Relaxed structures: Zr3S

One point defect at a time was put into Zr3S: Zr vacancy (13-fold site); S interstitial; Ar interstitial. The perfect cell has 32 atoms. Its lattice was held, and the atoms relaxed.

Zr3S (P1), relaxed in r2SCAN:
32
Lattice="-5.4406 5.4406 2.633 5.4406 5.4406 2.633 0 0 -10.532" pbc="T T T"
Zr -0.246 1.484 -9.332
Zr -1.142 4.504 -7.987
Zr 1.956 3.085 -7.836
S -0.43 2.265 -6.724
S 3.176 5.01 -6.441
S -3.177 5.871 -6.439
Zr -2.355 3.485 -5.33
Zr 2.355 7.396 -5.329
Zr 0.938 4.297 -5.179
Zr -0.936 6.582 -5.179
Zr -0.246 1.484 -4.066
Zr 0.244 9.398 -4.067
Zr 3.956 5.196 -3.833
Zr -3.957 5.686 -3.831
Zr -1.142 4.504 -2.721
Zr 1.143 6.377 -2.72
Zr 1.956 3.085 -2.57
Zr -1.955 7.795 -2.57
S -0.43 2.265 -1.458
S 0.431 8.617 -1.459
S 3.176 5.01 -1.175
S -3.177 5.871 -1.173
Zr -2.355 3.485 -0.064
Zr 2.355 7.396 -0.063
Zr 0.938 4.297 0.087
Zr -0.936 6.582 0.087
Zr 0.244 9.398 1.199
Zr 3.956 5.196 1.433
Zr -3.957 5.686 1.435
Zr 1.143 6.377 2.546
Zr -1.955 7.795 2.696
S 0.431 8.617 3.807

Zr3S (P1), relaxed in PBEsol:
32
Lattice="-5.3681 5.3681 2.6022 5.3681 5.3681 2.6022 0 0 -10.4088" pbc="T T T"
Zr -0.251 1.463 -9.215
Zr -1.136 4.447 -7.877
Zr 1.933 3.039 -7.75
S -0.417 2.237 -6.637
S 3.132 4.951 -6.375
S -3.131 5.785 -6.372
Zr -2.329 3.435 -5.261
Zr 2.33 7.302 -5.261
Zr 0.922 4.232 -5.134
Zr -0.921 6.503 -5.133
Zr -0.251 1.463 -4.011
Zr 0.25 9.274 -4.012
Zr 3.906 5.119 -3.797
Zr -3.906 5.618 -3.794
Zr -1.136 4.447 -2.673
Zr 1.135 6.289 -2.672
Zr 1.933 3.039 -2.546
Zr -1.934 7.697 -2.545
S -0.417 2.237 -1.433
S 0.417 8.5 -1.434
S 3.132 4.951 -1.17
S -3.131 5.785 -1.168
Zr -2.329 3.435 -0.057
Zr 2.33 7.302 -0.057
Zr 0.922 4.232 0.07
Zr -0.921 6.503 0.071
Zr 0.25 9.274 1.193
Zr 3.906 5.119 1.408
Zr -3.906 5.618 1.41
Zr 1.135 6.289 2.532
Zr -1.934 7.697 2.659
S 0.417 8.5 3.771

Zr3S (P1), relaxed in r2SCAN+D3(BJ)-ATM:
32
Lattice="-5.4183 5.4183 2.6235 5.4183 5.4183 2.6235 0 0 -10.4942" pbc="T T T"
Zr -0.251 1.477 -9.298
Zr -1.141 4.488 -7.955
Zr 1.946 3.071 -7.812
S -0.43 2.254 -6.699
S 3.164 4.987 -6.419
S -3.164 5.849 -6.417
Zr -2.347 3.473 -5.306
Zr 2.347 7.364 -5.306
Zr 0.931 4.276 -5.163
Zr -0.93 6.558 -5.163
Zr -0.251 1.477 -4.051
Zr 0.249 9.36 -4.053
Zr 3.941 5.17 -3.82
Zr -3.942 5.668 -3.818
Zr -1.141 4.488 -2.708
Zr 1.141 6.349 -2.707
Zr 1.946 3.071 -2.565
Zr -1.946 7.765 -2.565
S -0.43 2.254 -1.452
S 0.431 8.583 -1.453
S 3.164 4.987 -1.172
S -3.164 5.849 -1.17
Zr -2.347 3.473 -0.059
Zr 2.347 7.364 -0.059
Zr 0.931 4.276 0.084
Zr -0.93 6.558 0.084
Zr 0.249 9.36 1.195
Zr 3.941 5.17 1.428
Zr -3.942 5.668 1.43
Zr 1.141 6.349 2.54
Zr -1.946 7.765 2.682
S 0.431 8.583 3.794

A neutral Zr vacancy (13-fold site) in Zr3S (P1), 32-atom cell, relaxed in r2SCAN:
31
Lattice="-5.4406 5.4406 2.633 5.4406 5.4406 2.633 0 0 -10.532" pbc="T T T"
Zr -0.263 1.498 -9.299
Zr -1.156 4.501 -7.965
Zr 1.981 3.116 -7.854
S -0.453 2.295 -6.682
S -3.155 5.877 -6.452
S 3.159 5.013 -6.438
Zr -2.409 3.5 -5.282
Zr 2.333 7.408 -5.311
Zr 0.942 4.277 -5.15
Zr -0.918 6.566 -5.132
Zr 0.196 9.424 -4.121
Zr -0.315 1.463 -4.019
Zr -3.976 5.827 -3.864
Zr 3.96 5.213 -3.83
Zr -1.134 4.477 -2.702
Zr 1.986 3.05 -2.579
Zr 1.195 6.361 -2.543
Zr -1.924 7.795 -2.543
S 0.485 8.713 -1.548
S -0.343 2.299 -1.42
S 3.256 4.896 -1.186
S -3.195 5.798 -1.23
Zr -2.378 3.429 -0.09
Zr 0.927 4.218 0.081
Zr -0.973 6.487 0.08
Zr 0.307 9.327 1.063
Zr 3.833 5.405 1.324
Zr -3.985 5.672 1.436
Zr 1.103 6.341 2.591
Zr -1.904 7.799 2.699
S 0.458 8.652 3.764

A neutral Zr vacancy (13-fold site) in Zr3S (P1), 32-atom cell, relaxed in PBEsol:
31
Lattice="-5.3681 5.3681 2.6022 5.3681 5.3681 2.6022 0 0 -10.4088" pbc="T T T"
Zr -0.271 1.484 -9.183
Zr -1.15 4.447 -7.857
Zr 1.964 3.069 -7.764
S -0.444 2.27 -6.593
S 3.115 4.971 -6.375
S -3.113 5.799 -6.38
Zr -2.383 3.452 -5.211
Zr 2.301 7.32 -5.245
Zr 0.93 4.218 -5.105
Zr -0.901 6.487 -5.083
Zr 0.21 9.308 -4.055
Zr -0.338 1.444 -3.953
Zr 3.906 5.136 -3.797
Zr -3.925 5.757 -3.821
Zr -1.138 4.412 -2.66
Zr 1.963 2.999 -2.565
Zr 1.198 6.273 -2.478
Zr -1.897 7.698 -2.524
S 0.474 8.588 -1.507
S -0.334 2.261 -1.397
S 3.212 4.828 -1.191
S -3.155 5.735 -1.215
Zr -2.36 3.371 -0.098
Zr 0.918 4.155 0.057
Zr -0.947 6.404 0.055
Zr 0.313 9.209 1.067
Zr 3.807 5.287 1.299
Zr -3.924 5.602 1.407
Zr 1.093 6.259 2.57
Zr -1.883 7.698 2.654
S 0.431 8.537 3.732

A neutral Zr vacancy (13-fold site) in Zr3S (P1), 32-atom cell, relaxed in r2SCAN+D3(BJ)-ATM:
31
Lattice="-5.4183 5.4183 2.6235 5.4183 5.4183 2.6235 0 0 -10.4942" pbc="T T T"
Zr -0.267 1.491 -9.266
Zr -1.153 4.485 -7.935
Zr 1.972 3.1 -7.829
S -0.453 2.286 -6.657
S 3.147 4.993 -6.418
S -3.144 5.855 -6.429
Zr -2.4 3.487 -5.257
Zr 2.324 7.378 -5.289
Zr 0.936 4.259 -5.135
Zr -0.912 6.542 -5.117
Zr 0.204 9.387 -4.102
Zr -0.325 1.457 -4.001
Zr 3.945 5.185 -3.818
Zr -3.96 5.805 -3.848
Zr -1.134 4.459 -2.691
Zr 1.977 3.035 -2.576
Zr 1.198 6.332 -2.525
Zr -1.915 7.765 -2.541
S 0.483 8.671 -1.532
S -0.344 2.287 -1.416
S 3.241 4.877 -1.185
S -3.183 5.782 -1.223
Zr -2.371 3.415 -0.09
Zr 0.922 4.201 0.076
Zr -0.959 6.468 0.071
Zr 0.311 9.29 1.065
Zr 3.821 5.374 1.319
Zr -3.968 5.652 1.429
Zr 1.101 6.315 2.582
Zr -1.897 7.768 2.684
S 0.45 8.617 3.755

A neutral S interstitial in Zr3S (P1), 32-atom cell, relaxed in r2SCAN:
33
Lattice="-5.4406 5.4406 2.633 5.4406 5.4406 2.633 0 0 -10.532" pbc="T T T"
Zr -0.083 1.651 -9.077
S 0.735 3.93 -8.049
Zr 2.873 2.971 -7.89
Zr -1.565 4.499 -7.92
S -0.813 1.947 -6.551
S 3.438 5.11 -6.438
S -3.137 5.952 -6.409
Zr 1.025 4.107 -5.393
Zr 2.321 7.302 -5.369
Zr -2.405 3.489 -5.226
Zr -0.774 6.255 -5.209
Zr 0.41 9.417 -4.068
Zr -0.303 1.45 -3.995
Zr -3.952 5.86 -3.854
Zr 3.998 4.938 -3.797
Zr -1.127 4.465 -2.676
Zr 1.191 6.315 -2.676
Zr 1.945 3.036 -2.635
Zr -1.829 7.706 -2.6
S -0.382 2.325 -1.386
S 0.498 8.606 -1.448
S 3.225 4.955 -1.189
S -3.168 5.839 -1.201
Zr -2.339 3.473 -0.045
Zr 0.979 4.318 -0.001
Zr -0.93 6.604 0.007
Zr 2.34 7.338 -0.026
Zr 0.362 9.402 1.26
Zr 4.029 5.335 1.399
Zr -4.006 5.744 1.389
Zr 1.073 6.454 2.501
Zr -1.918 7.8 2.565
S 0.245 8.585 3.907

A neutral S interstitial in Zr3S (P1), 32-atom cell, relaxed in PBEsol:
33
Lattice="-5.3681 5.3681 2.6022 5.3681 5.3681 2.6022 0 0 -10.4088" pbc="T T T"
Zr -0.098 1.626 -8.977
S 0.726 3.874 -7.964
Zr 2.844 2.916 -7.801
Zr -1.56 4.427 -7.821
S -0.774 1.949 -6.478
S 3.381 5.034 -6.367
S -3.105 5.864 -6.336
Zr 1.004 4.033 -5.351
Zr 2.291 7.195 -5.295
Zr -2.379 3.434 -5.16
Zr -0.755 6.16 -5.167
Zr 0.403 9.29 -4.013
Zr -0.299 1.436 -3.949
Zr 3.932 4.894 -3.757
Zr -3.902 5.781 -3.812
Zr 1.933 2.998 -2.6
Zr -1.117 4.411 -2.638
Zr 1.177 6.238 -2.638
Zr -1.808 7.616 -2.568
S -0.369 2.295 -1.376
S 0.488 8.501 -1.416
S 3.185 4.898 -1.173
S -3.13 5.765 -1.188
Zr -2.314 3.422 -0.045
Zr 0.965 4.254 -0.012
Zr -0.918 6.521 0.001
Zr 2.32 7.253 -0.022
Zr 0.353 9.276 1.25
Zr 3.968 5.255 1.393
Zr -3.955 5.676 1.37
Zr 1.061 6.363 2.484
Zr -1.887 7.692 2.542
S 0.271 8.475 3.861

A neutral S interstitial in Zr3S (P1), 32-atom cell, relaxed in r2SCAN+D3(BJ)-ATM:
33
Lattice="-5.4183 5.4183 2.6235 5.4183 5.4183 2.6235 0 0 -10.4942" pbc="T T T"
Zr -0.088 1.642 -9.051
S 0.733 3.909 -8.022
Zr 2.867 2.956 -7.863
Zr -1.56 4.478 -7.891
S -0.805 1.944 -6.529
S 3.419 5.091 -6.417
S -3.126 5.927 -6.386
Zr 1.019 4.09 -5.374
Zr 2.31 7.272 -5.346
Zr -2.396 3.475 -5.205
Zr -0.767 6.228 -5.193
Zr 0.407 9.378 -4.051
Zr -0.301 1.446 -3.981
Zr 3.979 4.921 -3.785
Zr -3.937 5.837 -3.84
Zr -1.124 4.448 -2.665
Zr 1.188 6.289 -2.666
Zr 1.94 3.023 -2.626
Zr -1.823 7.676 -2.592
S -0.382 2.314 -1.38
S 0.496 8.573 -1.439
S 3.213 4.936 -1.185
S -3.156 5.816 -1.196
Zr -2.333 3.459 -0.043
Zr 0.973 4.298 -0.004
Zr -0.924 6.577 0.006
Zr 2.333 7.309 -0.022
Zr 0.36 9.363 1.254
Zr 4.011 5.309 1.396
Zr -3.99 5.721 1.386
Zr 1.074 6.423 2.496
Zr -1.909 7.768 2.554
S 0.252 8.551 3.89

A neutral Ar interstitial in Zr3S (P1), 32-atom cell, relaxed in r2SCAN:
33
Lattice="-5.4406 5.4406 2.633 5.4406 5.4406 2.633 0 0 -10.532" pbc="T T T"
Zr -0.388 1.456 -9.377
S -3.249 3.92 -8.152
Zr -0.864 4.469 -8.055
Zr 1.938 3.063 -7.875
S -0.417 2.209 -6.727
S 3.171 4.841 -6.478
S -3.383 6.093 -6.301
Zr -2.416 3.456 -5.462
Zr 0.85 4.194 -5.25
Zr 2.345 6.992 -5.304
Zr -1.062 6.404 -5.163
Zr -0.296 1.5 -4.071
Zr 0.208 9.434 -3.968
Zr 3.972 5.102 -3.843
Zr -3.995 5.64 -3.816
Zr 1.908 3.139 -2.653
Zr -1.212 4.521 -2.741
Zr 1.09 6.349 -2.728
Zr -1.979 7.755 -2.626
S -0.533 2.328 -1.509
S 0.424 8.575 -1.498
S 3.095 5.076 -1.238
S -3.176 5.875 -1.194
Zr 2.326 7.429 -0.099
Zr -2.364 3.547 -0.046
Zr 0.881 4.292 -0.004
Zr -0.926 6.644 0.022
Zr 0.17 9.44 1.131
Zr -4.078 5.937 1.302
Zr 3.855 5.267 1.355
Zr 1.252 6.329 2.448
Zr -2.164 7.74 2.579
Ar -0.002 8.254 3.737

A neutral Ar interstitial in Zr3S (P1), 32-atom cell, relaxed in PBEsol:
33
Lattice="-5.3681 5.3681 2.6022 5.3681 5.3681 2.6022 0 0 -10.4088" pbc="T T T"
Zr -0.393 1.44 -9.262
S -3.205 3.875 -8.054
Zr -0.845 4.408 -7.95
Zr 1.924 3.008 -7.791
S -0.418 2.168 -6.648
S 3.128 4.786 -6.412
S -3.34 5.984 -6.245
Zr -2.394 3.417 -5.408
Zr 0.842 4.125 -5.199
Zr 2.307 6.898 -5.226
Zr -1.044 6.315 -5.128
Zr -0.305 1.483 -4.025
Zr 0.2 9.301 -3.927
Zr 3.915 5.023 -3.795
Zr -3.952 5.58 -3.778
Zr -1.204 4.473 -2.7
Zr 1.078 6.267 -2.674
Zr 1.889 3.093 -2.621
Zr -1.96 7.653 -2.594
S -0.52 2.307 -1.49
S 0.411 8.468 -1.469
S 3.059 5.014 -1.226
S -3.145 5.785 -1.186
Zr 2.303 7.335 -0.096
Zr -2.334 3.507 -0.035
Zr 0.869 4.236 -0.012
Zr -0.919 6.569 0.013
Zr 0.18 9.312 1.135
Zr 3.814 5.184 1.326
Zr -4.028 5.868 1.288
Zr 1.269 6.248 2.446
Zr -2.136 7.634 2.555
Ar 0.005 8.149 3.681

A neutral Ar interstitial in Zr3S (P1), 32-atom cell, relaxed in r2SCAN+D3(BJ)-ATM:
33
Lattice="-5.4183 5.4183 2.6235 5.4183 5.4183 2.6235 0 0 -10.4942" pbc="T T T"
Zr -0.389 1.451 -9.345
S -3.235 3.905 -8.127
Zr -0.86 4.457 -8.021
Zr 1.93 3.048 -7.849
S -0.421 2.196 -6.705
S 3.158 4.823 -6.457
S -3.367 6.063 -6.284
Zr -2.408 3.444 -5.441
Zr 2.335 6.963 -5.279
Zr 0.846 4.175 -5.233
Zr -1.053 6.378 -5.15
Zr -0.3 1.492 -4.059
Zr 0.207 9.391 -3.959
Zr 3.957 5.075 -3.828
Zr -3.979 5.621 -3.802
Zr -1.209 4.506 -2.728
Zr 1.088 6.321 -2.714
Zr 1.899 3.124 -2.648
Zr -1.97 7.724 -2.619
S -0.532 2.318 -1.504
S 0.425 8.542 -1.491
S 3.086 5.05 -1.233
S -3.166 5.853 -1.191
Zr 2.32 7.397 -0.096
Zr -2.356 3.533 -0.044
Zr 0.876 4.274 -0.006
Zr -0.921 6.62 0.021
Zr 0.177 9.399 1.133
Zr -4.061 5.917 1.299
Zr 3.842 5.24 1.351
Zr 1.248 6.308 2.446
Zr -2.154 7.711 2.567
Ar -0.007 8.226 3.729
